Relaxed structures: TiSTe

In TiSTe, every Ti atom was replaced by Si, V, Sn or Hf. Each began in the structure of TiSTe, and the atoms and the lattice relaxed within its symmetry.

TiSTe (R-3m), relaxed in HSE06+D3(BJ):
{"group": "R-3m", "cell": {"a": 3.514, "c": 36.442}, "sites": [["S", "6c", 0, 0, 0.3708], ["Te", "6c", 0, 0, 0.2113], ["Ti", "6c", 0, 0, 0.0713]]}

SiSTe (R-3m), relaxed in HSE06+D3(BJ):
{"group": "R-3m", "cell": {"a": 3.455, "c": 36.58}, "sites": [["S", "6c", 0, 0, 0.3734], ["Si", "6c", 0, 0, 0.0737], ["Te", "6c", 0, 0, 0.2127]]}

VSTe (R-3m), spin-polarized, relaxed in r2SCAN+D3(BJ):
{"group": "R-3m", "cell": {"a": 3.461, "c": 38.184}, "sites": [["S", "6c", 0, 0, 0.3713], ["Te", "6c", 0, 0, 0.2135], ["V", "6c", 0, 0, 0.0694]]}

VSTe (R-3m), spin-polarized, relaxed in rVV10:
{"group": "R-3m", "cell": {"a": 3.51, "c": 38.176}, "sites": [["S", "6c", 0, 0, 0.371], ["Te", "6c", 0, 0, 0.2141], ["V", "6c", 0, 0, 0.0693]]}

VSTe (R-3m), spin-polarized, relaxed in HSE06+D3(BJ):
{"group": "R-3m", "cell": {"a": 3.396, "c": 37.577}, "sites": [["S", "6c", 0, 0, 0.3701], ["Te", "6c", 0, 0, 0.2108], ["V", "6c", 0, 0, 0.069]]}

SnSTe (R-3m), relaxed in r2SCAN+D3(BJ):
{"group": "R-3m", "cell": {"a": 3.886, "c": 37.683}, "sites": [["S", "6c", 0, 0, 0.3698], ["Sn", "6c", 0, 0, 0.0735], ["Te", "6c", 0, 0, 0.2112]]}

SnSTe (R-3m), relaxed in rVV10:
{"group": "R-3m", "cell": {"a": 3.965, "c": 36.677}, "sites": [["S", "6c", 0, 0, 0.3673], ["Sn", "6c", 0, 0, 0.0729], ["Te", "6c", 0, 0, 0.2068]]}

SnSTe (R-3m), relaxed in HSE06+D3(BJ):
{"group": "R-3m", "cell": {"a": 3.833, "c": 35.882}, "sites": [["S", "6c", 0, 0, 0.369], ["Sn", "6c", 0, 0, 0.0742], ["Te", "6c", 0, 0, 0.2084]]}

HfSTe (R-3m), relaxed in r2SCAN+D3(BJ):
{"group": "R-3m", "cell": {"a": 3.798, "c": 38.547}, "sites": [["Hf", "6c", 0, 0, 0.0726], ["S", "6c", 0, 0, 0.3726], ["Te", "6c", 0, 0, 0.2122]]}

HfSTe (R-3m), relaxed in rVV10:
{"group": "R-3m", "cell": {"a": 3.831, "c": 38.535}, "sites": [["Hf", "6c", 0, 0, 0.0721], ["S", "6c", 0, 0, 0.3718], ["Te", "6c", 0, 0, 0.2115]]}

HfSTe (R-3m), relaxed in HSE06+D3(BJ):
{"group": "R-3m", "cell": {"a": 3.751, "c": 36.999}, "sites": [["Hf", "6c", 0, 0, 0.0731], ["S", "6c", 0, 0, 0.3712], ["Te", "6c", 0, 0, 0.2096]]}

SnSTe (R-3m), held on the lattice of TiSTe, relaxed in r2SCAN+D3(BJ):
{"group": "R-3m", "cell": {"a": 3.58, "c": 38.078}, "sites": [["S", "6c", 0, 0, 0.3672], ["Sn", "6c", 0, 0, 0.0727], ["Te", "6c", 0, 0, 0.2045]]}

SnSTe (R-3m), held on the lattice of TiSTe, relaxed in rVV10:
{"group": "R-3m", "cell": {"a": 3.625, "c": 38.33}, "sites": [["S", "6c", 0, 0, 0.365], ["Sn", "6c", 0, 0, 0.0711], ["Te", "6c", 0, 0, 0.2013]]}

SnSTe (R-3m), held on the lattice of TiSTe, relaxed in HSE06+D3(BJ):
{"group": "R-3m", "cell": {"a": 3.514, "c": 36.427}, "sites": [["S", "6c", 0, 0, 0.3649], ["Sn", "6c", 0, 0, 0.0721], ["Te", "6c", 0, 0, 0.2007]]}
